Relaxed structures: NbRhCo4

In NbRhCo4, every Rh atom was replaced by Al, Ni or Ag. Each began in the structure of NbRhCo4, and the atoms and the lattice relaxed within its symmetry.

NbRhCo4 (F-43m), spin-polarized, relaxed in TM (VASP):
{"group": "F-43m", "cell": {"a": 6.629}, "sites": [["Co", "16e", 0.125, 0.125, 0.625], ["Nb", "4a", 0, 0, 0], ["Rh", "4c", 0.25, 0.25, 0.25]]}

NbAlCo4 (F-43m), spin-polarized, relaxed in TM (VASP) (doubtful):
{"group": "F-43m", "cell": {"a": 6.598}, "sites": [["Al", "4c", 0.25, 0.25, 0.25], ["Co", "16e", 0.1245, 0.1245, 0.6245], ["Nb", "4a", 0, 0, 0]]}

NbNiCo4 (F-43m), spin-polarized, relaxed in PBEsol (our DFT code):
{"group": "F-43m", "cell": {"a": 6.503}, "sites": [["Co", "16e", 0.1242, 0.1242, 0.6242], ["Nb", "4a", 0, 0, 0], ["Ni", "4c", 0.25, 0.25, 0.25]]}

NbNiCo4 (F-43m), spin-polarized, relaxed in TM (VASP) (doubtful):
{"group": "F-43m", "cell": {"a": 6.548}, "sites": [["Co", "16e", 0.1247, 0.1247, 0.6247], ["Nb", "4a", 0, 0, 0], ["Ni", "4c", 0.25, 0.25, 0.25]]}

NbAgCo4 (F-43m), spin-polarized, relaxed in TM (VASP) (doubtful):
{"group": "F-43m", "cell": {"a": 6.683}, "sites": [["Ag", "4c", 0.25, 0.25, 0.25], ["Co", "16e", 0.1256, 0.1256, 0.6256], ["Nb", "4a", 0, 0, 0]]}

NbNiCo4 (F-43m), held on the lattice of NbRhCo4, spin-polarized, relaxed in PBEsol (our DFT code):
{"group": "F-43m", "cell": {"a": 6.596}, "sites": [["Co", "16e", 0.1242, 0.1242, 0.6242], ["Nb", "4a", 0, 0, 0], ["Ni", "4c", 0.25, 0.25, 0.25]]}

NbNiCo4 (F-43m), held on the lattice of NbRhCo4, spin-polarized, relaxed in r2SCAN (our DFT code) (doubtful):
{"group": "F-43m", "cell": {"a": 6.674}, "sites": [["Co", "16e", 0.125, 0.125, 0.625], ["Nb", "4a", 0, 0, 0], ["Ni", "4c", 0.25, 0.25, 0.25]]}

NbNiCo4 (F-43m), held on the lattice of NbRhCo4, spin-polarized, relaxed in TM (VASP):
{"group": "F-43m", "cell": {"a": 6.63}, "sites": [["Co", "16e", 0.1249, 0.1249, 0.6249], ["Nb", "4a", 0, 0, 0], ["Ni", "4c", 0.25, 0.25, 0.25]]}

NbNiCo4 (F-43m), held on the lattice of NbRhCo4, spin-polarized, relaxed in HSE06 (our DFT code) (doubtful):
{"group": "F-43m", "cell": {"a": 6.758}, "sites": [["Co", "16e", 0.1264, 0.1264, 0.6264], ["Nb", "4a", 0, 0, 0], ["Ni", "4c", 0.25, 0.25, 0.25]]}
